Relaxed structures: NiAuSn2

In NiAuSn2, every Ni atom was replaced by Co, Rh or Pd. Each began in the structure of NiAuSn2, and the atoms and the lattice relaxed within its symmetry.

NiAuSn2 (P-3m1), relaxed in r2SCAN (our DFT code):
{"group": "P-3m1", "cell": {"a": 4.123, "c": 5.309}, "sites": [["Au", "1b", 0, 0, 0.5], ["Ni", "1a", 0, 0, 0], ["Sn", "2d", "1/3", "2/3", 0.2102]]}

NiAuSn2 (P-3m1), relaxed in PBEsol (our DFT code):
{"group": "P-3m1", "cell": {"a": 4.104, "c": 5.271}, "sites": [["Au", "1b", 0, 0, 0.5], ["Ni", "1a", 0, 0, 0], ["Sn", "2d", "1/3", "2/3", 0.2119]]}

NiAuSn2 (P-3m1), relaxed in LDA (VASP):
{"group": "P-3m1", "cell": {"a": 4.068, "c": 5.239}, "sites": [["Au", "1b", 0, 0, 0.5], ["Ni", "1a", 0, 0, 0], ["Sn", "2d", "1/3", "2/3", 0.212]]}

NiAuSn2 (P-3m1), relaxed in r2SCAN+rVV10 (our DFT code):
{"group": "P-3m1", "cell": {"a": 4.103, "c": 5.286}, "sites": [["Au", "1b", 0, 0, 0.5], ["Ni", "1a", 0, 0, 0], ["Sn", "2d", "1/3", "2/3", 0.2107]]}

CoAuSn2 (P-3m1), relaxed in LDA (VASP):
{"group": "P-3m1", "cell": {"a": 4.038, "c": 5.245}, "sites": [["Au", "1b", 0, 0, 0.5], ["Co", "1a", 0, 0, 0], ["Sn", "2d", "1/3", "2/3", 0.2068]]}

RhAuSn2 (P-3m1), relaxed in LDA (VASP):
{"group": "P-3m1", "cell": {"a": 4.106, "c": 5.444}, "sites": [["Au", "1b", 0, 0, 0.5], ["Rh", "1a", 0, 0, 0], ["Sn", "2d", "1/3", "2/3", 0.2241]]}

PdAuSn2 (P-3m1), relaxed in r2SCAN (our DFT code):
{"group": "P-3m1", "cell": {"a": 4.183, "c": 5.623}, "sites": [["Au", "1b", 0, 0, 0.5], ["Pd", "1a", 0, 0, 0], ["Sn", "2d", "1/3", "2/3", 0.2346]]}

PdAuSn2 (P-3m1), relaxed in LDA (VASP):
{"group": "P-3m1", "cell": {"a": 4.129, "c": 5.534}, "sites": [["Au", "1b", 0, 0, 0.5], ["Pd", "1a", 0, 0, 0], ["Sn", "2d", "1/3", "2/3", 0.2343]]}

RhAuSn2 (P-3m1), held on the lattice of NiAuSn2, relaxed in r2SCAN (our DFT code):
{"group": "P-3m1", "cell": {"a": 4.122, "c": 5.309}, "sites": [["Au", "1b", 0, 0, 0.5], ["Rh", "1a", 0, 0, 0], ["Sn", "2d", "1/3", "2/3", 0.2241]]}

RhAuSn2 (P-3m1), held on the lattice of NiAuSn2, relaxed in PBEsol (our DFT code):
{"group": "P-3m1", "cell": {"a": 4.104, "c": 5.271}, "sites": [["Au", "1b", 0, 0, 0.5], ["Rh", "1a", 0, 0, 0], ["Sn", "2d", "1/3", "2/3", 0.2253]]}

RhAuSn2 (P-3m1), held on the lattice of NiAuSn2, relaxed in LDA (VASP):
{"group": "P-3m1", "cell": {"a": 4.068, "c": 5.24}, "sites": [["Au", "1b", 0, 0, 0.5], ["Rh", "1a", 0, 0, 0], ["Sn", "2d", "1/3", "2/3", 0.2257]]}
